Relaxed structures: Ti2Co3Al

One point defect at a time was put into Ti2Co3Al: Al vacancy; Al-on-Ti antisite; Co vacancy (next to 4 Al and 4 Ti). The perfect cell has 24 atoms. Its lattice was held, and the atoms relaxed.

A neutral Al vacancy in Ti2Co3Al (P4/mmm), 24-atom cell, spin-polarized, relaxed in r2SCAN:
{"group": "I4/mmm", "cell": {"a": 5.888, "c": 17.593}, "sites": [["Al", "2b", 0, 0, 0.5], ["Al", "4c", 0, 0.5, 0], ["Co", "8f", 0.25, 0.25, 0.25], ["Co", "16m", 0.248, 0.248, 0.4179], ["Ti", "4e", 0, 0, 0.159], ["Ti", "4e", 0, 0, 0.3375], ["Ti", "8g", 0, 0.5, 0.1622]]}

A neutral Al vacancy in Ti2Co3Al (P4/mmm), 24-atom cell, spin-polarized, relaxed in PBEsol:
{"group": "I4/mmm", "cell": {"a": 5.819, "c": 17.449}, "sites": [["Al", "2b", 0, 0, 0.5], ["Al", "4c", 0, 0.5, 0], ["Co", "8f", 0.25, 0.25, 0.25], ["Co", "16m", 0.2489, 0.2489, 0.4173], ["Ti", "4e", 0, 0, 0.159], ["Ti", "4e", 0, 0, 0.3373], ["Ti", "8g", 0, 0.5, 0.1626]]}

A neutral Al-on-Ti antisite in Ti2Co3Al (P4/mmm), 24-atom cell, spin-polarized, relaxed in r2SCAN:
{"group": "I4mm", "cell": {"a": 5.888, "c": 17.593}, "sites": [["Al", "2a", 0, 0, 0.085], ["Al", "2a", 0, 0, 0.2486], ["Al", "2a", 0, 0, 0.7497], ["Al", "4b", 0, 0.5, 0.2496], ["Co", "8c", 0.248, 0.248, 0.6673], ["Co", "8c", 0.2483, 0.2483, 0.4998], ["Co", "8c", 0.2499, 0.2499, 0.8329], ["Ti", "2a", 0, 0, 0.4144], ["Ti", "2a", 0, 0, 0.587], ["Ti", "2a", 0, 0, 0.9151], ["Ti", "4b", 0, 0.5, 0.0869], ["Ti", "4b", 0, 0.5, 0.4136]]}

A neutral Al-on-Ti antisite in Ti2Co3Al (P4/mmm), 24-atom cell, spin-polarized, relaxed in PBEsol:
{"group": "I4mm", "cell": {"a": 5.819, "c": 17.449}, "sites": [["Al", "2a", 0, 0, 0.0843], ["Al", "2a", 0, 0, 0.2489], ["Al", "2a", 0, 0, 0.75], ["Al", "4b", 0, 0.5, 0.2497], ["Co", "8c", 0.2476, 0.2476, 0.4998], ["Co", "8c", 0.2483, 0.2483, 0.6671], ["Co", "8c", 0.2499, 0.2499, 0.8333], ["Ti", "2a", 0, 0, 0.4141], ["Ti", "2a", 0, 0, 0.5866], ["Ti", "2a", 0, 0, 0.9156], ["Ti", "4b", 0, 0.5, 0.0864], ["Ti", "4b", 0, 0.5, 0.4139]]}

A neutral Co vacancy (next to 4 Al and 4 Ti) in Ti2Co3Al (P4/mmm), 24-atom cell, spin-polarized, relaxed in r2SCAN:
{"group": "I4mm", "cell": {"a": 5.888, "c": 17.593}, "sites": [["Al", "8c", 0.2458, 0.2458, 0.4991], ["Co", "2a", 0, 0, 0.0826], ["Co", "2a", 0, 0, 0.2488], ["Co", "2a", 0, 0, 0.5881], ["Co", "2a", 0, 0, 0.7527], ["Co", "2a", 0, 0, 0.9186], ["Co", "4b", 0, 0.5, 0.0803], ["Co", "4b", 0, 0.5, 0.2502], ["Co", "4b", 0, 0.5, 0.4158], ["Ti", "8c", 0.247, 0.247, 0.3373], ["Ti", "8c", 0.2499, 0.2499, 0.1633]]}

A neutral Co vacancy (next to 4 Al and 4 Ti) in Ti2Co3Al (P4/mmm), 24-atom cell, spin-polarized, relaxed in PBEsol:
{"group": "I4mm", "cell": {"a": 5.819, "c": 17.449}, "sites": [["Al", "8c", 0.2415, 0.2415, 0.4982], ["Co", "2a", 0, 0, 0.0803], ["Co", "2a", 0, 0, 0.2476], ["Co", "2a", 0, 0, 0.5919], ["Co", "2a", 0, 0, 0.7555], ["Co", "2a", 0, 0, 0.9174], ["Co", "4b", 0, 0.5, 0.0808], ["Co", "4b", 0, 0.5, 0.2497], ["Co", "4b", 0, 0.5, 0.4158], ["Ti", "8c", 0.2457, 0.2457, 0.3375], ["Ti", "8c", 0.2498, 0.2498, 0.1636]]}
